Relaxed structures from a DFT study of Cd on Hf's site in HfO2 (Pca21)

They can include metastable forms and reference structures, such as a clean host or a free molecule. Learned potentials proposed many of the starting structures, and made any amorphous part.

A periodic cell (CdHf63O128, charge -2), relaxed in r2SCAN:
192
Lattice="0 10.0601 10.1175 0 10.0601 -10.1175 -10.4923 10.0601 0" pbc="T T T"
O -6.457 15.273 -8.859
O -1.319 10.185 -8.8
O -3.849 14.915 -8.847
O -9.035 19.849 -8.765
O -1.923 12.926 -8.298
O -7.145 17.922 -8.296
Hf -0.171 8.907 -7.6
Hf -2.786 11.213 -7.608
Hf -5.415 13.917 -7.592
Hf -8.047 16.268 -7.584
O -1.407 10.263 -6.301
O -4.044 14.903 -6.322
O -6.664 15.273 -6.327
O -9.289 19.917 -6.28
O -0.708 7.888 -5.768
O -3.321 12.231 -5.769
O -5.943 12.913 -5.791
O -8.57 17.259 -5.769
O -3.335 17.268 -5.78
O -5.956 17.947 -5.767
O -0.703 12.95 -5.711
O -8.527 22.255 -5.663
Hf -2.44 8.889 -5.056
Hf -5.066 11.237 -5.058
Hf -7.691 13.912 -5.053
Hf -10.321 16.266 -5.057
Hf -5.076 16.268 -5.055
Hf -10.313 21.305 -5.052
Hf -2.457 13.914 -5.044
Hf -7.706 18.95 -5.049
O -1.213 5.22 -3.804
O -3.824 9.877 -3.799
O -6.443 10.235 -3.805
O -1.203 10.254 -3.786
O -9.058 14.922 -3.807
O -3.83 14.912 -3.793
O -6.447 15.285 -3.795
O -1.205 15.276 -3.786
O -9.08 19.932 -3.774
O -3.831 19.932 -3.795
O -6.458 20.315 -3.79
O -9.076 24.969 -3.781
O -7.134 12.907 -3.282
O -1.911 17.923 -3.28
O -1.921 7.899 -3.241
O -4.533 12.235 -3.25
O -1.929 12.927 -3.224
O -9.795 17.271 -3.249
O -4.546 17.269 -3.247
O -7.174 17.954 -3.241
O -9.802 22.29 -3.214
O -7.171 22.994 -3.22
Hf -0.187 3.848 -2.518
Hf -2.804 6.216 -2.533
Hf -5.42 8.896 -2.523
Hf -0.172 8.893 -2.522
Hf -8.059 11.233 -2.515
Hf -2.793 11.233 -2.526
Hf -5.419 13.914 -2.528
Hf -0.177 13.922 -2.518
Hf -8.05 16.265 -2.526
Hf -2.794 16.271 -2.524
Hf -5.429 18.948 -2.523
Hf -8.05 21.302 -2.524
O -1.431 5.312 -1.27
O -4.027 9.874 -1.27
O -6.615 10.282 -1.267
O -1.416 10.257 -1.264
O -9.298 14.945 -1.282
O -4.038 14.903 -1.267
O -6.665 15.283 -1.271
O -1.422 15.275 -1.264
O -9.294 19.942 -1.262
O -4.099 19.946 -1.263
O -1.533 20.181 -1.345
O -6.689 20.306 -1.264
O -9.291 24.955 -1.258
O -0.783 2.995 -0.794
O -8.488 12.316 -0.83
O -3.345 7.222 -0.723
O -5.96 7.891 -0.73
O -0.701 7.914 -0.703
O -3.318 12.227 -0.715
O -5.903 12.95 -0.705
O -0.706 12.921 -0.709
O -8.587 17.277 -0.721
O -3.342 17.259 -0.727
O -5.963 17.944 -0.714
O -0.701 17.926 -0.706
O -8.576 22.294 -0.707
O -3.345 22.29 -0.716
O -5.958 22.982 -0.719
O -8.554 27.28 -0.671
Hf -2.441 3.864 -0.008
Hf -5.082 6.215 0.007
Hf -7.717 8.916 -0.005
Hf -2.453 8.892 0.001
Hf -5.077 11.238 -0.001
Cd -10.352 11.293 0.04
Hf -7.7 13.914 -0.003
Hf -2.455 13.916 0.002
Hf -10.338 16.264 -0.003
Hf -5.077 16.261 0.001
Hf -7.708 18.946 0.004
Hf -2.463 18.944 0.017
Hf -10.325 21.297 0.002
Hf -5.089 21.297 0.005
Hf -7.699 23.983 0.003
Hf -10.318 26.325 0.021
O -1.227 5.237 1.264
O -3.831 9.876 1.261
O -6.447 10.241 1.258
O -1.211 10.252 1.26
O -9.091 14.896 1.26
O -3.837 14.898 1.26
O -6.454 15.292 1.273
O -1.21 15.257 1.262
O -9.087 19.931 1.256
O -3.881 19.914 1.259
O -6.475 20.31 1.264
O -9.075 24.947 1.272
O -4.538 7.212 1.807
O -1.925 7.891 1.81
O -4.542 12.233 1.818
O -7.156 12.907 1.798
O -1.923 12.911 1.809
O -9.791 17.262 1.815
O -4.548 17.259 1.813
O -7.175 17.947 1.814
O -1.911 17.898 1.813
O -9.792 22.29 1.809
O -4.542 22.29 1.811
O -7.162 22.974 1.804
O -9.801 27.298 1.838
O -9.756 12.249 2.094
Hf -2.802 6.202 2.531
Hf -5.431 8.885 2.532
Hf -0.178 8.885 2.525
Hf -8.062 11.225 2.55
Hf -2.803 11.232 2.533
Hf -5.433 13.911 2.53
Hf -0.174 13.914 2.533
Hf -8.053 16.257 2.534
Hf -2.8 16.255 2.536
Hf -5.427 18.946 2.526
Hf -8.046 21.293 2.525
Hf -0.19 3.858 2.562
O -1.43 5.23 3.809
O -4.044 9.873 3.792
O -6.659 10.239 3.801
O -1.42 10.242 3.782
O -9.286 14.908 3.81
O -4.051 14.9 3.793
O -6.669 15.276 3.795
O -1.42 15.275 3.789
O -9.287 19.934 3.771
O -4.036 19.928 3.788
O -6.663 20.309 3.788
O -9.296 24.961 3.795
O -0.702 7.885 4.329
O -3.335 12.231 4.336
O -5.951 12.921 4.344
O -0.715 12.914 4.324
O -8.577 17.267 4.345
O -3.329 17.262 4.346
O -5.953 17.946 4.336
O -8.572 22.301 4.316
Hf -2.444 8.884 5.067
Hf -5.078 11.232 5.06
Hf -7.698 13.918 5.082
Hf -2.454 13.913 5.059
Hf -10.321 16.274 5.082
Hf -5.079 16.266 5.06
Hf -7.699 18.953 5.064
Hf -10.319 21.292 5.051
O -1.2 10.251 6.302
O -3.834 14.906 6.32
O -6.45 15.281 6.326
O -9.085 19.951 6.279
O -1.934 12.909 6.835
O -9.783 22.313 6.827
O -4.56 12.237 6.862
O -9.789 17.268 6.886
O -4.55 17.273 6.862
O -7.169 17.949 6.869
Hf -0.167 8.914 7.626
Hf -2.801 11.229 7.598
Hf -5.418 13.92 7.595
Hf -8.05 16.278 7.612
O -4.044 14.915 8.85
O -9.158 19.809 8.781
O -6.661 15.278 8.851

A periodic cell (CdHf63O128), relaxed in r2SCAN:
192
Lattice="0 10.0601 10.1175 0 10.0601 -10.1175 -10.4923 10.0601 0" pbc="T T T"
O -3.831 14.896 -8.853
O -6.458 15.266 -8.861
O -1.328 10.17 -8.789
O -9.042 19.857 -8.774
O -1.91 12.911 -8.3
O -7.154 17.921 -8.3
Hf -0.174 8.894 -7.594
Hf -2.788 11.204 -7.608
Hf -5.412 13.912 -7.601
Hf -8.051 16.262 -7.582
O -1.413 10.254 -6.296
O -4.044 14.901 -6.326
O -6.661 15.28 -6.332
O -9.295 19.936 -6.294
O -0.709 7.884 -5.759
O -3.327 12.226 -5.777
O -5.945 12.92 -5.807
O -8.578 17.259 -5.766
O -3.339 17.268 -5.774
O -5.967 17.951 -5.765
O -0.715 12.929 -5.74
O -8.557 22.273 -5.705
Hf -2.446 8.878 -5.053
Hf -5.059 11.247 -5.084
Hf -7.7 13.914 -5.076
Hf -2.461 13.903 -5.051
Hf -5.073 16.277 -5.078
Hf -7.719 18.955 -5.05
Hf -10.323 16.263 -5.05
Hf -10.326 21.295 -5.044
O -1.215 5.213 -3.8
O -3.837 9.874 -3.798
O -6.442 10.22 -3.828
O -1.22 10.251 -3.782
O -9.061 14.907 -3.783
O -3.855 14.897 -3.801
O -6.459 15.296 -3.812
O -1.225 15.262 -3.776
O -9.092 19.928 -3.778
O -3.829 19.924 -3.795
O -6.463 20.303 -3.792
O -9.087 24.965 -3.767
O -4.545 12.237 -3.266
O -7.102 12.891 -3.344
O -1.902 17.918 -3.268
O -1.923 7.888 -3.234
O -1.941 12.914 -3.234
O -9.796 17.255 -3.225
O -4.551 17.257 -3.246
O -7.182 17.943 -3.24
O -9.811 22.288 -3.22
O -7.175 22.978 -3.231
Hf -7.947 11.14 -2.65
Hf -5.421 13.957 -2.629
Hf -0.177 3.841 -2.526
Hf -2.793 6.189 -2.53
Hf -5.404 8.842 -2.531
Hf -0.18 8.895 -2.53
Hf -2.808 11.226 -2.536
Hf -0.19 13.91 -2.504
Hf -8.054 16.27 -2.521
Hf -2.798 16.27 -2.532
Hf -5.435 18.945 -2.524
Hf -8.057 21.299 -2.519
O -1.403 5.283 -1.268
O -3.989 9.811 -1.269
O -6.571 10.195 -1.302
O -1.425 10.264 -1.259
O -4.089 14.851 -1.262
O -6.642 15.25 -1.266
O -1.451 15.268 -1.256
O -9.299 19.924 -1.259
O -4.099 19.936 -1.264
O -1.536 20.174 -1.337
O -6.694 20.3 -1.267
O -9.268 14.876 -1.215
O -9.309 24.961 -1.247
O -0.698 2.979 -0.765
O -7.7 12.372 -0.841
O -6.235 12.727 -0.775
O -3.325 7.187 -0.712
O -5.946 7.862 -0.72
O -0.695 7.913 -0.706
O -3.474 12.256 -0.739
O -0.763 12.895 -0.713
O -8.574 17.236 -0.697
O -3.335 17.239 -0.733
O -5.972 17.938 -0.714
O -0.69 17.942 -0.698
O -8.6 22.296 -0.715
O -3.319 22.281 -0.714
O -5.964 22.973 -0.721
O -8.576 27.318 -0.7
Hf -2.417 3.845 -0.001
Hf -5.073 6.187 0.007
Hf -7.714 8.899 0.001
Hf -2.434 8.859 -0.001
Hf -5.026 11.075 0.028
Cd -10.381 11.249 0.043
Hf -2.477 13.907 0.009
Hf -10.354 16.284 0.016
Hf -5.051 16.283 -0.007
Hf -2.467 18.938 0.022
Hf -7.716 18.95 0.005
Hf -10.333 21.288 0.006
Hf -5.088 21.296 0.002
Hf -7.705 23.976 0.005
Hf -10.333 26.322 0.028
Hf -7.733 14.167 0.159
O -1.218 5.229 1.277
O -3.845 9.843 1.261
O -6.463 10.236 1.264
O -1.229 10.251 1.268
O -3.85 14.893 1.265
O -9.113 14.992 1.338
O -1.221 15.244 1.26
O -6.452 15.327 1.28
O -9.093 19.94 1.256
O -3.883 19.909 1.258
O -6.478 20.31 1.253
O -9.081 24.95 1.275
O -4.546 7.191 1.825
O -1.927 7.883 1.81
O -4.557 12.217 1.786
O -1.938 12.904 1.813
O -7.152 12.963 1.821
O -9.8 17.301 1.823
O -4.545 17.261 1.801
O -1.91 17.884 1.81
O -7.182 17.968 1.832
O -9.799 22.291 1.81
O -4.539 22.283 1.808
O -7.168 22.973 1.806
O -9.801 27.294 1.834
O -9.696 12.324 1.952
Hf -2.803 6.195 2.532
Hf -0.191 8.903 2.538
Hf -8.063 11.24 2.545
Hf -2.807 11.229 2.546
Hf -0.177 13.911 2.535
Hf -2.802 16.249 2.54
Hf -5.42 18.952 2.516
Hf -8.049 21.294 2.521
Hf -0.198 3.857 2.578
Hf -5.444 8.859 2.555
Hf -5.42 13.89 2.56
Hf -8.066 16.331 2.615
O -1.44 5.227 3.821
O -4.046 9.869 3.791
O -6.666 10.24 3.8
O -1.422 10.254 3.801
O -9.305 14.919 3.84
O -4.045 14.893 3.802
O -6.672 15.274 3.8
O -1.419 15.268 3.792
O -9.288 19.939 3.776
O -4.035 19.922 3.787
O -6.655 20.31 3.779
O -9.296 24.955 3.802
O -0.709 7.885 4.335
O -3.34 12.234 4.328
O -5.953 12.912 4.35
O -0.702 12.909 4.344
O -3.334 17.255 4.344
O -5.959 17.927 4.323
O -8.573 22.287 4.336
O -8.598 17.272 4.376
Hf -7.683 18.941 5.036
Hf -2.44 8.88 5.073
Hf -5.081 11.222 5.067
Hf -7.711 13.918 5.085
Hf -2.448 13.908 5.065
Hf -5.077 16.247 5.062
Hf -10.352 16.27 5.108
Hf -10.316 21.291 5.069
O -1.181 10.238 6.318
O -3.83 14.883 6.321
O -6.455 15.272 6.327
O -9.069 19.911 6.266
O -1.897 12.89 6.845
O -4.551 12.227 6.866
O -4.537 17.236 6.863
O -9.797 17.268 6.901
O -7.159 17.941 6.859
O -9.71 22.284 6.918
Hf -0.157 8.917 7.645
Hf -2.8 11.217 7.598
Hf -5.422 13.909 7.595
Hf -8.054 16.27 7.609
O -4.034 14.892 8.848
O -9.134 19.972 8.788
O -6.67 15.269 8.852

A periodic cell (CdHf63O128, charge -1, atomic moments summing to 0.9 μB), relaxed in r2SCAN:
192
Lattice="0 10.0601 10.1175 0 10.0601 -10.1175 -10.4923 10.0601 0" pbc="T T T"
O -6.456 15.279 -8.853
O -1.295 10.2 -8.82
O -3.844 14.91 -8.846
O -9.056 19.877 -8.796
O -1.919 12.923 -8.293
O -7.165 17.943 -8.297
Hf -0.175 8.9 -7.595
Hf -2.791 11.22 -7.599
Hf -5.42 13.916 -7.585
Hf -8.048 16.266 -7.581
O -1.408 10.259 -6.311
O -4.046 14.905 -6.32
O -6.666 15.272 -6.324
O -9.279 19.914 -6.297
O -0.707 7.89 -5.771
O -3.324 12.231 -5.771
O -5.947 12.914 -5.783
O -8.57 17.257 -5.767
O -3.336 17.269 -5.778
O -5.956 17.946 -5.773
O -0.703 12.947 -5.711
O -8.519 22.254 -5.663
Hf -2.442 8.889 -5.056
Hf -5.066 11.235 -5.059
Hf -7.694 13.909 -5.054
Hf -10.319 16.27 -5.059
Hf -5.076 16.269 -5.053
Hf -7.702 18.951 -5.052
Hf -10.31 21.302 -5.056
Hf -2.456 13.914 -5.041
O -1.205 5.22 -3.798
O -3.827 9.874 -3.797
O -6.448 10.237 -3.803
O -1.203 10.251 -3.791
O -9.067 14.909 -3.8
O -3.834 14.907 -3.79
O -6.452 15.28 -3.795
O -1.206 15.274 -3.783
O -9.081 19.928 -3.782
O -3.829 19.929 -3.795
O -6.456 20.312 -3.79
O -9.074 24.968 -3.779
O -7.146 12.905 -3.269
O -1.908 17.924 -3.275
O -1.92 7.891 -3.244
O -4.538 12.232 -3.248
O -1.931 12.924 -3.224
O -9.791 17.264 -3.248
O -4.546 17.266 -3.245
O -7.17 17.951 -3.243
O -9.801 22.286 -3.219
O -7.166 22.991 -3.218
Hf -0.16 3.853 -2.546
Hf -2.799 6.206 -2.528
Hf -5.413 8.89 -2.528
Hf -0.171 8.889 -2.525
Hf -8.044 11.203 -2.535
Hf -2.793 11.232 -2.524
Hf -5.421 13.916 -2.533
Hf -0.176 13.916 -2.517
Hf -8.047 16.268 -2.525
Hf -2.792 16.269 -2.525
Hf -5.426 18.948 -2.523
Hf -8.049 21.298 -2.525
O -1.422 5.247 -1.262
O -4.024 9.864 -1.266
O -1.415 10.248 -1.265
O -6.61 10.274 -1.271
O -9.283 14.928 -1.274
O -4.044 14.895 -1.262
O -6.659 15.286 -1.268
O -1.423 15.273 -1.26
O -9.293 19.934 -1.262
O -4.085 19.943 -1.264
O -1.515 20.198 -1.34
O -6.682 20.306 -1.263
O -9.291 24.953 -1.257
O -8.477 12.281 -0.789
O -0.716 3.006 -0.744
O -3.334 7.205 -0.719
O -5.955 7.889 -0.73
O -0.707 7.888 -0.714
O -3.333 12.229 -0.715
O -5.944 12.929 -0.711
O -0.711 12.916 -0.709
O -8.581 17.269 -0.717
O -3.337 17.259 -0.726
O -5.959 17.945 -0.713
O -0.7 17.929 -0.707
O -8.574 22.292 -0.708
O -3.32 22.287 -0.71
O -5.949 22.98 -0.713
O -8.552 27.28 -0.674
Hf -2.459 3.858 0.019
Hf -5.082 6.21 0.005
Hf -7.704 8.905 -0.019
Hf -2.451 8.887 0.003
Hf -5.074 11.224 0.004
Hf -7.694 13.949 0.013
Hf -2.453 13.915 0.007
Hf -10.33 16.257 0.007
Hf -5.071 16.266 0.002
Hf -7.704 18.945 0.004
Hf -2.458 18.948 0.002
Hf -10.321 21.294 0.004
Hf -5.082 21.294 0.006
Hf -7.698 23.98 0.005
Hf -10.318 26.324 0.018
Cd -10.314 11.302 0.065
O -1.226 5.237 1.272
O -3.833 9.875 1.261
O -6.454 10.243 1.26
O -1.21 10.247 1.259
O -9.086 14.902 1.269
O -3.834 14.9 1.265
O -6.454 15.288 1.269
O -1.21 15.264 1.266
O -9.082 19.931 1.258
O -3.863 19.919 1.261
O -6.465 20.309 1.263
O -9.076 24.95 1.273
O -4.545 7.209 1.809
O -1.926 7.892 1.813
O -4.542 12.233 1.815
O -7.153 12.919 1.807
O -1.921 12.912 1.814
O -9.789 17.262 1.813
O -4.543 17.259 1.813
O -7.17 17.948 1.818
O -1.914 17.921 1.815
O -9.79 22.289 1.812
O -4.537 22.294 1.81
O -7.161 22.975 1.808
O -9.801 27.305 1.836
O -9.747 12.259 2.103
Hf -2.799 6.207 2.538
Hf -5.429 8.889 2.534
Hf -0.176 8.885 2.528
Hf -2.8 11.231 2.535
Hf -5.422 13.914 2.536
Hf -0.172 13.913 2.536
Hf -8.049 16.265 2.544
Hf -2.797 16.259 2.538
Hf -5.421 18.946 2.529
Hf -8.044 21.292 2.527
Hf -0.189 3.865 2.572
Hf -8.048 11.246 2.562
O -1.429 5.228 3.813
O -4.04 9.872 3.791
O -6.651 10.244 3.803
O -1.415 10.244 3.784
O -9.284 14.908 3.815
O -4.042 14.901 3.797
O -6.663 15.278 3.796
O -1.419 15.275 3.794
O -9.284 19.932 3.774
O -4.035 19.93 3.79
O -6.66 20.307 3.789
O -9.292 24.962 3.796
O -0.702 7.885 4.33
O -3.328 12.231 4.34
O -5.944 12.921 4.345
O -0.707 12.917 4.337
O -8.576 17.266 4.346
O -3.327 17.263 4.346
O -5.949 17.944 4.339
O -8.573 22.296 4.325
Hf -2.441 8.883 5.067
Hf -5.074 11.231 5.064
Hf -7.692 13.92 5.085
Hf -2.449 13.911 5.065
Hf -10.323 16.274 5.086
Hf -5.073 16.263 5.062
Hf -7.693 18.946 5.058
Hf -10.318 21.288 5.051
O -1.198 10.249 6.303
O -3.827 14.904 6.324
O -6.447 15.279 6.327
O -9.08 19.945 6.278
O -4.549 12.235 6.867
O -1.914 12.911 6.857
O -9.785 17.268 6.887
O -4.539 17.264 6.868
O -7.162 17.947 6.869
O -9.777 22.297 6.851
Hf -0.166 8.912 7.626
Hf -2.793 11.224 7.592
Hf -5.415 13.916 7.597
Hf -8.046 16.274 7.611
O -9.148 19.808 8.777
O -4.041 14.906 8.858
O -6.659 15.275 8.854

A periodic cell (CdHf63O128, charge +1, atomic moments summing to 0.9 μB), relaxed in r2SCAN:
192
Lattice="0 10.0601 10.1175 0 10.0601 -10.1175 -10.4923 10.0601 0" pbc="T T T"
O -3.83 14.896 -8.854
O -6.462 15.277 -8.861
O -1.325 10.168 -8.782
O -9.06 19.871 -8.802
O -1.896 12.904 -8.301
O -7.182 17.951 -8.307
Hf -0.207 8.873 -7.577
Hf -2.793 11.2 -7.604
Hf -5.417 13.914 -7.601
Hf -8.056 16.259 -7.583
O -1.417 10.248 -6.29
O -4.046 14.903 -6.327
O -6.664 15.282 -6.335
O -9.287 19.932 -6.322
O -0.715 7.881 -5.759
O -3.327 12.227 -5.781
O -5.946 12.921 -5.812
O -0.715 12.922 -5.753
O -8.581 17.259 -5.769
O -3.338 17.269 -5.777
O -5.969 17.949 -5.776
O -8.568 22.286 -5.745
Hf -5.06 11.25 -5.086
Hf -7.698 13.915 -5.081
Hf -2.462 13.901 -5.051
Hf -10.322 16.26 -5.052
Hf -5.074 16.278 -5.079
Hf -7.716 18.95 -5.053
Hf -10.33 21.287 -5.052
Hf -2.456 8.874 -5.046
O -1.21 5.214 -3.796
O -3.838 9.873 -3.796
O -6.439 10.222 -3.833
O -1.22 10.249 -3.783
O -9.065 14.9 -3.785
O -3.854 14.897 -3.802
O -6.46 15.296 -3.815
O -1.224 15.262 -3.779
O -9.093 19.929 -3.794
O -3.827 19.924 -3.797
O -6.461 20.3 -3.796
O -9.085 24.964 -3.77
O -4.542 12.239 -3.268
O -7.1 12.894 -3.347
O -1.899 17.924 -3.262
O -1.924 7.883 -3.234
O -1.937 12.912 -3.239
O -9.793 17.254 -3.231
O -4.548 17.258 -3.25
O -7.18 17.942 -3.245
O -9.805 22.289 -3.239
O -7.173 22.972 -3.244
Hf -7.934 11.15 -2.654
Hf -5.415 13.96 -2.63
Hf -0.16 3.844 -2.546
Hf -2.791 6.183 -2.527
Hf -5.395 8.846 -2.542
Hf -0.179 8.892 -2.534
Hf -2.804 11.228 -2.535
Hf -0.186 13.908 -2.508
Hf -8.051 16.272 -2.524
Hf -2.796 16.269 -2.533
Hf -5.432 18.945 -2.526
Hf -8.055 21.296 -2.524
O -1.4 5.234 -1.257
O -3.984 9.806 -1.268
O -6.563 10.194 -1.311
O -1.421 10.258 -1.26
O -4.085 14.852 -1.265
O -6.639 15.252 -1.27
O -1.447 15.268 -1.258
O -9.296 19.92 -1.265
O -4.087 19.935 -1.266
O -1.517 20.196 -1.325
O -6.689 20.301 -1.27
O -9.267 14.875 -1.219
O -9.307 24.961 -1.249
O -7.698 12.37 -0.839
O -6.235 12.728 -0.771
O -0.663 2.972 -0.738
O -3.318 7.174 -0.709
O -5.942 7.863 -0.721
O -0.7 7.896 -0.717
O -3.472 12.255 -0.74
O -0.761 12.893 -0.719
O -8.572 17.233 -0.697
O -3.332 17.241 -0.734
O -5.969 17.94 -0.717
O -0.689 17.947 -0.7
O -8.6 22.296 -0.723
O -3.305 22.28 -0.713
O -5.961 22.972 -0.723
O -8.577 27.323 -0.709
Hf -2.439 3.843 0.013
Hf -5.073 6.181 0.001
Hf -7.689 8.887 -0.03
Hf -2.432 8.858 -0.003
Hf -5.019 11.078 0.026
Hf -2.473 13.908 0.007
Hf -10.348 16.282 0.021
Hf -5.049 16.285 -0.007
Hf -2.467 18.941 0.018
Hf -7.713 18.951 0.003
Hf -10.331 21.287 0.003
Hf -5.088 21.291 0
Hf -7.707 23.975 0.003
Hf -10.336 26.321 0.023
Cd -10.361 11.243 0.068
Hf -7.729 14.171 0.151
O -1.22 5.228 1.282
O -3.846 9.842 1.26
O -6.47 10.244 1.26
O -1.228 10.248 1.265
O -3.85 14.889 1.265
O -9.115 14.983 1.338
O -1.221 15.245 1.26
O -6.452 15.327 1.277
O -9.092 19.939 1.255
O -3.882 19.91 1.258
O -6.475 20.311 1.251
O -9.083 24.954 1.272
O -4.559 7.192 1.823
O -1.929 7.884 1.809
O -4.558 12.216 1.785
O -1.936 12.903 1.812
O -7.158 12.967 1.824
O -9.8 17.298 1.82
O -4.546 17.258 1.802
O -1.92 17.884 1.811
O -7.182 17.969 1.831
O -9.797 22.291 1.808
O -4.53 22.29 1.8
O -7.167 22.976 1.804
O -9.804 27.302 1.83
O -9.689 12.312 1.921
Hf -2.806 6.201 2.535
Hf -0.189 8.903 2.537
Hf -8.03 11.247 2.55
Hf -2.804 11.23 2.546
Hf -0.178 13.908 2.534
Hf -2.806 16.242 2.54
Hf -5.42 18.951 2.517
Hf -8.047 21.293 2.521
Hf -0.205 3.876 2.582
Hf -5.438 8.867 2.554
Hf -5.416 13.894 2.558
Hf -8.063 16.333 2.613
O -1.439 5.22 3.815
O -4.046 9.87 3.79
O -6.664 10.244 3.799
O -1.419 10.255 3.8
O -9.307 14.921 3.838
O -4.045 14.889 3.803
O -6.67 15.274 3.798
O -1.419 15.265 3.795
O -9.287 19.937 3.779
O -4.036 19.923 3.788
O -6.655 20.309 3.777
O -9.293 24.957 3.797
O -0.711 7.884 4.334
O -3.337 12.234 4.33
O -5.958 12.907 4.345
O -0.698 12.909 4.349
O -3.335 17.253 4.344
O -5.958 17.928 4.327
O -8.573 22.285 4.34
O -8.596 17.271 4.375
Hf -7.681 18.941 5.037
Hf -2.44 8.881 5.071
Hf -5.076 11.225 5.072
Hf -7.708 13.927 5.08
Hf -2.446 13.906 5.068
Hf -5.075 16.247 5.062
Hf -10.35 16.274 5.109
Hf -10.315 21.287 5.067
O -1.182 10.239 6.319
O -3.827 14.882 6.322
O -6.455 15.27 6.324
O -9.067 19.909 6.279
O -4.543 12.228 6.867
O -1.885 12.891 6.856
O -4.53 17.231 6.867
O -9.795 17.268 6.898
O -7.154 17.942 6.863
O -9.707 22.282 6.926
Hf -0.161 8.913 7.64
Hf -2.794 11.215 7.594
Hf -5.422 13.906 7.592
Hf -8.052 16.267 7.604
O -4.034 14.884 8.849
O -6.669 15.269 8.85
O -9.133 19.992 8.802

A periodic cell (CdHf31O64, charge +1, net moment 1 μB), relaxed in HSE06:
96
Lattice="10.4923 0 0 5.2462 -10.0601 0 5.2462 0 -10.1175" pbc="T T T"
Hf 15.959 -9.01 -10.085
Hf 18.537 -6.195 -10.111
Hf 10.622 -3.834 -10.09
Hf 15.942 -3.825 -10.099
Hf 13.291 -1.189 -10.1
Cd 10.581 -8.843 -10.048
Hf 13.251 -5.922 -9.959
O 14.471 -9.822 -8.858
O 19.657 -9.931 -8.777
O 17.13 -5.199 -8.831
O 11.846 -5.134 -8.773
O 9.239 -4.813 -8.838
O 14.525 -4.77 -8.827
O 6.667 -0.268 -8.79
O 11.843 -0.21 -8.847
O 16.435 -7.883 -8.323
O 8.575 -7.196 -8.305
O 13.835 -7.097 -8.262
O 5.931 -2.845 -8.278
O 11.139 -2.832 -8.257
O 8.517 -2.107 -8.301
O 11.305 -7.806 -8.223
O 13.78 -2.181 -8.248
Hf 18.187 -8.889 -7.578
Hf 10.287 -6.184 -7.555
Hf 15.592 -6.19 -7.556
Hf 7.678 -3.829 -7.564
Hf 10.282 -1.139 -7.563
Hf 12.97 -8.796 -7.548
Hf 12.903 -3.804 -7.49
Hf 5.004 -1.181 -7.542
O 9.079 -9.85 -6.284
O 14.344 -9.835 -6.301
O 6.461 -5.196 -6.301
O 11.686 -5.203 -6.275
O 9.067 -4.818 -6.305
O 14.332 -4.818 -6.307
O 6.47 -0.174 -6.347
O 11.705 -0.177 -6.316
O 7.159 -7.881 -5.763
O 9.785 -7.183 -5.781
O 15.047 -7.174 -5.751
O 9.767 -2.148 -5.777
O 12.432 -7.887 -5.726
O 12.387 -2.85 -5.714
O 7.15 -2.84 -5.748
O 4.519 -2.16 -5.734
Hf 10.67 -8.86 -5.066
Hf 8.026 -6.193 -5.051
Hf 15.908 -8.868 -5.032
Hf 13.29 -6.176 -5.043
Hf 5.418 -3.855 -5.029
Hf 10.629 -3.82 -5.03
Hf 8.042 -1.153 -5.045
Hf 13.273 -1.159 -5.042
O 9.275 -9.868 -3.81
O 14.529 -9.853 -3.785
O 6.656 -5.208 -3.77
O 11.874 -5.212 -3.777
O 9.264 -4.821 -3.785
O 14.496 -4.819 -3.784
O 6.642 -0.178 -3.795
O 11.886 -0.197 -3.79
O 8.628 -7.201 -3.312
O 13.824 -7.197 -3.257
O 6.015 -7.883 -3.174
O 11.179 -7.88 -3.244
O 5.953 -2.88 -3.206
O 11.172 -2.845 -3.207
O 8.579 -2.163 -3.236
O 3.323 -2.143 -3.215
Hf 7.787 -8.931 -2.626
Hf 10.335 -6.153 -2.602
Hf 12.943 -8.883 -2.523
Hf 5.051 -6.201 -2.514
Hf 7.7 -3.843 -2.51
Hf 12.93 -3.832 -2.523
Hf 5.099 -1.172 -2.542
Hf 10.311 -1.124 -2.468
O 14.223 -9.954 -1.314
O 9.172 -9.896 -1.308
O 3.826 -4.775 -1.255
O 6.48 -0.24 -1.254
O 6.466 -5.258 -1.206
O 11.68 -5.245 -1.246
O 9.121 -4.85 -1.249
O 1.347 -0.093 -1.247
O 8.072 -7.734 -0.805
O 4.486 -7.103 -0.765
O 12.276 -7.85 -0.731
O 9.474 -7.378 -0.747
O 7.181 -2.921 -0.663
O 1.921 -2.847 -0.711
O 4.559 -2.145 -0.693
O 9.805 -2.147 -0.677
Hf 2.828 -1.158 -0.049
